Relaxed structures: YOF

Shear strain was applied to YOF between [110] and [001]. The strain is the decrease of the right angle between them, in hundredths of a radian. Only the atoms relaxed in the strained cells.

YOF (P4/nmm), relaxed in LDA (CP2K):
{"group": "P4/nmm", "origin": 2, "cell": {"a": 3.767, "c": 5.354}, "sites": [["F", "2b", 0.25, 0.75, 0.5], ["O", "2a", 0.25, 0.75, 0], ["Y", "2c", 0.25, 0.25, 0.787]]}

YOF (P4/nmm), +1.5% shear strain between [110] and [001], relaxed in r2SCAN (our DFT code):
{"group": "C2/m", "cell": {"a": 5.421, "b": 5.421, "c": 5.451, "beta": 90.86}, "sites": [["F", "4h", 0, 0.2494, 0.5], ["O", "4g", 0, 0.2506, 0], ["Y", "4i", 0.2481, 0.5, 0.7887]]}

YOF (P4/nmm), +1.5% shear strain between [110] and [001], relaxed in PBEsol (our DFT code):
{"group": "C2/m", "cell": {"a": 5.39, "b": 5.389, "c": 5.422, "beta": 90.86}, "sites": [["F", "4h", 0, 0.2494, 0.5], ["O", "4g", 0, 0.2506, 0], ["Y", "4i", 0.248, 0.5, 0.7887]]}

YOF (P4/nmm), +1.5% shear strain between [110] and [001], relaxed in LDA (CP2K):
{"group": "C2/m", "cell": {"a": 5.328, "b": 5.327, "c": 5.354, "beta": 90.86}, "sites": [["F", "4h", 0, 0.2493, 0.5], ["O", "4g", 0, 0.2506, 0], ["Y", "4i", 0.2481, 0.5, 0.787]]}

YOF (P4/nmm), +3% shear strain between [110] and [001], relaxed in r2SCAN (our DFT code):
{"group": "C2/m", "cell": {"a": 5.422, "b": 5.421, "c": 5.451, "beta": 91.72}, "sites": [["F", "4h", 0, 0.2488, 0.5], ["O", "4g", 0, 0.2512, 0], ["Y", "4i", 0.2461, 0.5, 0.7888]]}

YOF (P4/nmm), +3% shear strain between [110] and [001], relaxed in PBEsol (our DFT code):
{"group": "C2/m", "cell": {"a": 5.39, "b": 5.389, "c": 5.422, "beta": 91.72}, "sites": [["F", "4h", 0, 0.2489, 0.5], ["O", "4g", 0, 0.2512, 0], ["Y", "4i", 0.2459, 0.5, 0.7888]]}

YOF (P4/nmm), +3% shear strain between [110] and [001], relaxed in LDA (CP2K):
{"group": "C2/m", "cell": {"a": 5.328, "b": 5.327, "c": 5.354, "beta": 91.72}, "sites": [["F", "4h", 0, 0.2485, 0.5], ["O", "4g", 0, 0.2513, 0], ["Y", "4i", 0.2462, 0.5, 0.7871]]}

YOF (P4/nmm), +4.5% shear strain between [110] and [001], relaxed in r2SCAN (our DFT code):
{"group": "C2/m", "cell": {"a": 5.423, "b": 5.421, "c": 5.452, "beta": 92.58}, "sites": [["F", "4h", 0, 0.2482, 0.5], ["O", "4g", 0, 0.2518, 0], ["Y", "4i", 0.2441, 0.5, 0.7889]]}

YOF (P4/nmm), +4.5% shear strain between [110] and [001], relaxed in PBEsol (our DFT code):
{"group": "C2/m", "cell": {"a": 5.391, "b": 5.389, "c": 5.423, "beta": 92.58}, "sites": [["F", "4h", 0, 0.2483, 0.5], ["O", "4g", 0, 0.2518, 0], ["Y", "4i", 0.2439, 0.5, 0.7889]]}

YOF (P4/nmm), +4.5% shear strain between [110] and [001], relaxed in LDA (CP2K):
{"group": "C2/m", "cell": {"a": 5.329, "b": 5.327, "c": 5.355, "beta": 92.58}, "sites": [["F", "4h", 0, 0.2476, 0.5], ["O", "4g", 0, 0.252, 0], ["Y", "4i", 0.2444, 0.5, 0.7873]]}
